Crystal record: Au2SnSb (R3m)

The starting structure is a calculated one from the Alexandria database (agm005110273).

r2SCAN: meta-GGA DFT (our DFT code), gave the structure
PBEsol: plane-wave DFT (our DFT code), relaxed for itself

Computing times, on virtual CPUs of a shared Intel Xeon server
Method | k-points | One run
r2SCAN (our DFT code) | 10×10×10 | 2 min on 1 CPU
r2SCAN (VASP) | 10×10×10 | not given
PBEsol (our DFT code) | 10×10×10 | 89 s on 1 CPU
r2SCAN+SOC (our DFT code) | 10×10×10 | 3.9 min on 1 CPU
MS1 (VASP) | 10×10×10 | not given
HISS (our DFT code) | 8×8×8 | 2 min on 6 CPUs
HSE06 (our DFT code) | 8×8×8 | 98 s on 6 CPUs
One run is the wall time to compute the 4-atom cell from scratch, at fixed geometry with those k-points, plus any analysis of its bands, orbitals and charges, which differs between methods.

The plasma energy is the unscreened one, from the bands' slopes on the Fermi surface, which was sampled on a fine grid of its own, and not on the k-mesh. It is not the plasmon's energy, which is shifted by transitions between bands. Among metals that have been measured, Drude fits to optical data mostly come within 10% of such values for simple and noble metals. They are up to about 40% lower for transition metals and their compounds, and lower still for strongly correlated ones. The mean over directions is a root mean square. Spin-orbit coupling can matter with Au: in tests on metals with 5d elements, it lowered the plasma energy by 5% typically and 17% at most. The product ρλ of resistivity and mean free path follows from the Fermi surface alone, which was sampled on a fine grid of its own, and not on the k-mesh. It assumes one mean free path λ for all electrons, and gives neither ρ nor λ by itself. The smaller it is, the less resistivity a thin film's or wire's surfaces add. As a guide to real films it is rough: among metals that have been measured, fits to resistivity against thickness match it for some, and are larger for most, at times tenfold. The mean over directions is a harmonic one. Spin-orbit coupling can matter with Au: in tests on W and Pt, it raised ρλ by 10 to 25%.

The crystal is trigonal, R3m (No. 160, hexagonal axes), with a = 4.176 Å, c = 18.794 Å. Its sites are Sn 3a (0, 0, 0.5864); Sb 3a (0, 0, 0.4150); Au 3a (0, 0, 0.9987), 3a (0, 0, 0.8365).

Property | r2SCAN | PBEsol
Formation energy (eV/atom) | −0.009 | −0.061
Volume per atom (Å³) | 23.65 | 23.09
Drude plasma energy (mean over directions), in eV | 7.27 | 7.25
Resistivity times mean free path, ρλ (mean over directions), in 10⁻¹⁶ Ω m² | 10.0 | 9.7

It has no band gap in r2SCAN. It has none in HISS or HSE06 either.

At 0 K, PBEsol finds an imaginary vibration in a supercell of 256 atoms, which may only come from too few k-points.